Relaxed structures: CdZn2Te3

Films of CdZn2Te3 with (100) faces were cut to different thicknesses. Each has the bulk's composition, and bare surfaces. Indices refer to the conventional cell of the ordered crystal (Cmc21). On the hexagonal axes of the simpler crystal in which Zn and Cd aren't told apart, (100) is of the type {11-20}. The in-plane lattice was held at the bulk's, and all atoms relaxed.

CdZn2Te3 (Cmc21), relaxed in HSE06:
{"group": "Cmc2_1", "cell": {"a": 13.302, "b": 7.683, "c": 7.276}, "sites": [["Cd", "4a", 0, 0.3286, 0.0003], ["Te", "4a", 0, 0.3172, 0.3898], ["Te", "8b", 0.1748, 0.159, 0.8673], ["Zn", "8b", 0.1691, 0.1639, 0.5001]]}

CdZn2Te3 (Cmc21), relaxed in PBEsol:
{"group": "Cmc2_1", "cell": {"a": 13.131, "b": 7.585, "c": 7.188}, "sites": [["Cd", "4a", 0, 0.3285, 0.0003], ["Te", "4a", 0, 0.3163, 0.3905], ["Te", "8b", 0.1752, 0.1586, 0.8668], ["Zn", "8b", 0.1692, 0.1637, 0.5002]]}

The (100) surface of CdZn2Te3 (Cmc21), 6.6 Å film, relaxed in HSE06:
12
Lattice="7.2759 0 0 0 7.6829 0 0 0 17.6023" pbc="T T F"
Te 6.259 2.496 6.336
Te 2.621 5.187 6.336
Zn 3.826 3.015 7.027
Zn 0.188 4.668 7.027
Te 2.728 1.399 8.801
Cd 7.114 1.4 8.801
Cd 3.476 6.283 8.801
Te 6.366 6.284 8.801
Zn 3.826 3.015 10.575
Zn 0.188 4.668 10.575
Te 6.259 2.496 11.267
Te 2.621 5.187 11.267

The (100) surface of CdZn2Te3 (Cmc21), 6.6 Å film, relaxed in PBEsol:
12
Lattice="7.1877 0 0 0 7.5845 0 0 0 17.6023" pbc="T T F"
Te 6.178 2.467 6.349
Te 2.585 5.117 6.349
Zn 3.781 2.983 7.081
Zn 0.187 4.602 7.081
Te 2.695 1.354 8.801
Cd 7.035 1.42 8.801
Cd 3.441 6.164 8.801
Te 6.289 6.23 8.801
Zn 3.781 2.983 10.521
Zn 0.187 4.602 10.521
Te 6.178 2.467 11.253
Te 2.585 5.117 11.253

The (100) surface of CdZn2Te3 (Cmc21), 6.6 Å film, relaxed in r2SCAN:
12
Lattice="7.2524 0 0 0 7.6531 0 0 0 17.6023" pbc="T T F"
Te 6.231 2.498 6.333
Te 2.605 5.155 6.333
Zn 3.818 3.011 7.053
Zn 0.191 4.642 7.053
Te 2.726 1.389 8.801
Cd 7.093 1.417 8.801
Cd 3.466 6.236 8.801
Te 6.352 6.264 8.801
Zn 3.818 3.011 10.549
Zn 0.191 4.642 10.549
Te 6.231 2.498 11.269
Te 2.605 5.155 11.269

The (100) surface of CdZn2Te3 (Cmc21), 13.1 Å film, relaxed in HSE06:
24
Lattice="7.2759 0 0 0 7.6829 0 0 0 24.1682" pbc="T T F"
Te 6.299 2.533 6.268
Te 2.661 5.15 6.268
Zn 3.887 3.019 7.048
Zn 0.249 4.663 7.048
Cd 7.203 1.353 8.652
Cd 3.565 6.329 8.652
Te 2.782 1.395 8.786
Te 6.42 6.288 8.786
Zn 3.581 2.58 11.048
Te 6.261 2.611 11.044
Te 2.623 5.072 11.044
Zn 7.219 5.103 11.048
Te 2.623 1.231 13.124
Zn 7.219 1.262 13.121
Zn 3.581 6.421 13.121
Te 6.261 6.452 13.124
Te 6.42 2.446 15.383
Te 2.782 5.237 15.383
Cd 3.565 2.488 15.516
Cd 7.203 5.195 15.516
Zn 0.249 0.822 17.121
Zn 3.887 6.861 17.121
Te 2.661 1.308 17.9
Te 6.299 6.375 17.9

The (100) surface of CdZn2Te3 (Cmc21), 13.1 Å film, relaxed in PBEsol:
24
Lattice="7.1877 0 0 0 7.5845 0 0 0 24.1682" pbc="T T F"
Te 6.22 2.499 6.323
Te 2.626 5.085 6.323
Zn 3.845 2.992 7.133
Zn 0.251 4.592 7.133
Cd 7.119 1.358 8.698
Cd 3.525 6.227 8.698
Te 2.753 1.367 8.832
Te 6.347 6.217 8.832
Zn 3.535 2.544 11.06
Te 6.178 2.584 11.063
Te 2.584 5 11.063
Zn 7.129 5.041 11.06
Te 2.584 1.208 13.106
Zn 7.129 1.249 13.108
Zn 3.535 6.336 13.108
Te 6.178 6.377 13.106
Te 6.347 2.425 15.336
Te 2.753 5.16 15.336
Cd 3.525 2.435 15.471
Cd 7.119 5.15 15.471
Zn 0.251 0.8 17.035
Zn 3.845 6.785 17.035
Te 2.626 1.293 17.845
Te 6.22 6.291 17.845

The (100) surface of CdZn2Te3 (Cmc21), 13.1 Å film, relaxed in r2SCAN:
24
Lattice="7.2524 0 0 0 7.6531 0 0 0 24.1682" pbc="T T F"
Te 6.273 2.531 6.28
Te 2.646 5.122 6.28
Zn 3.88 3.018 7.08
Zn 0.254 4.635 7.08
Cd 7.18 1.363 8.669
Cd 3.554 6.29 8.669
Te 2.782 1.392 8.797
Te 6.408 6.261 8.797
Zn 3.568 2.569 11.05
Zn 7.194 5.084 11.05
Te 6.234 2.608 11.061
Te 2.607 5.045 11.061
Te 2.607 1.218 13.107
Zn 7.194 1.258 13.118
Zn 3.568 6.395 13.118
Te 6.234 6.435 13.107
Te 6.408 2.434 15.372
Te 2.782 5.219 15.372
Cd 3.554 2.463 15.499
Cd 7.18 5.19 15.499
Zn 0.254 0.808 17.089
Zn 3.88 6.845 17.089
Te 2.646 1.296 17.888
Te 6.273 6.357 17.888

The (100) surface of CdZn2Te3 (Cmc21), 19.7 Å film, relaxed in HSE06:
36
Lattice="7.2759 0 0 0 7.6829 0 0 0 30.7341" pbc="T T F"
Te 6.321 2.528 6.231
Te 2.683 5.155 6.231
Zn 3.908 3.021 6.999
Zn 0.27 4.662 6.999
Cd 7.219 1.357 8.624
Cd 3.581 6.326 8.624
Te 2.8 1.394 8.732
Te 6.438 6.288 8.732
Zn 3.598 2.581 10.987
Te 6.278 2.611 11.019
Te 2.64 5.072 11.019
Zn 7.236 5.102 10.987
Te 2.634 1.22 13.052
Zn 7.237 1.262 13.107
Zn 3.599 6.421 13.107
Te 6.272 6.463 13.052
Te 6.439 2.434 15.367
Cd 3.607 2.531 15.367
Te 2.801 5.249 15.367
Cd 7.245 5.152 15.367
Zn 7.237 1.262 17.627
Zn 3.599 6.421 17.627
Te 2.634 1.22 17.683
Te 6.272 6.463 17.683
Zn 3.598 2.581 19.747
Te 6.278 2.611 19.715
Te 2.64 5.072 19.715
Zn 7.236 5.102 19.747
Te 2.8 1.394 22.002
Te 6.438 6.288 22.002
Cd 7.219 1.357 22.11
Cd 3.581 6.326 22.11
Zn 3.908 3.021 23.735
Zn 0.27 4.662 23.735
Te 6.321 2.528 24.503
Te 2.683 5.155 24.503

The (100) surface of CdZn2Te3 (Cmc21), 19.7 Å film, relaxed in PBEsol:
36
Lattice="7.1877 0 0 0 7.5845 0 0 0 30.7341" pbc="T T F"
Te 6.242 2.492 6.33
Te 2.648 5.092 6.33
Zn 3.866 2.994 7.127
Zn 0.272 4.59 7.127
Cd 7.135 1.36 8.714
Cd 3.541 6.224 8.714
Te 2.77 1.367 8.821
Te 6.364 6.217 8.821
Zn 3.553 2.547 11.041
Zn 7.147 5.038 11.041
Te 6.195 2.584 11.082
Te 2.602 5.001 11.082
Te 2.598 1.201 13.077
Zn 7.15 1.245 13.135
Zn 3.557 6.34 13.135
Te 6.192 6.383 13.077
Te 6.365 2.397 15.367
Cd 3.564 2.498 15.367
Cd 7.157 5.087 15.367
Te 2.772 5.188 15.367
Zn 7.15 1.245 17.6
Zn 3.557 6.34 17.6
Te 2.598 1.201 17.657
Te 6.192 6.383 17.657
Zn 3.553 2.547 19.693
Te 6.195 2.584 19.652
Te 2.602 5.001 19.652
Zn 7.147 5.038 19.693
Te 2.77 1.367 21.914
Te 6.364 6.217 21.914
Cd 7.135 1.36 22.02
Cd 3.541 6.224 22.02
Zn 3.866 2.994 23.607
Zn 0.272 4.59 23.607
Te 6.242 2.492 24.404
Te 2.648 5.092 24.404

The (100) surface of CdZn2Te3 (Cmc21), 19.7 Å film, relaxed in r2SCAN:
36
Lattice="7.2524 0 0 0 7.6531 0 0 0 30.7341" pbc="T T F"
Te 6.295 2.526 6.256
Te 2.669 5.128 6.256
Zn 3.902 3.02 7.045
Zn 0.275 4.633 7.045
Cd 7.197 1.366 8.654
Cd 3.57 6.287 8.654
Te 2.8 1.392 8.757
Te 6.426 6.261 8.757
Zn 3.586 2.571 11.004
Te 6.251 2.608 11.048
Te 2.625 5.045 11.048
Zn 7.212 5.082 11.004
Te 2.62 1.21 13.051
Zn 7.215 1.255 13.114
Zn 3.588 6.398 13.114
Te 6.246 6.443 13.051
Te 6.426 2.414 15.367
Cd 3.595 2.518 15.367
Cd 7.221 5.135 15.367
Te 2.799 5.239 15.367
Zn 7.215 1.255 17.62
Zn 3.588 6.398 17.62
Te 2.62 1.21 17.683
Te 6.246 6.443 17.683
Zn 3.586 2.571 19.731
Te 6.251 2.608 19.686
Te 2.625 5.045 19.686
Zn 7.212 5.082 19.731
Te 2.8 1.392 21.977
Te 6.426 6.261 21.977
Cd 7.197 1.366 22.08
Cd 3.57 6.287 22.08
Zn 3.902 3.02 23.689
Zn 0.275 4.633 23.689
Te 6.295 2.526 24.478
Te 2.669 5.128 24.478
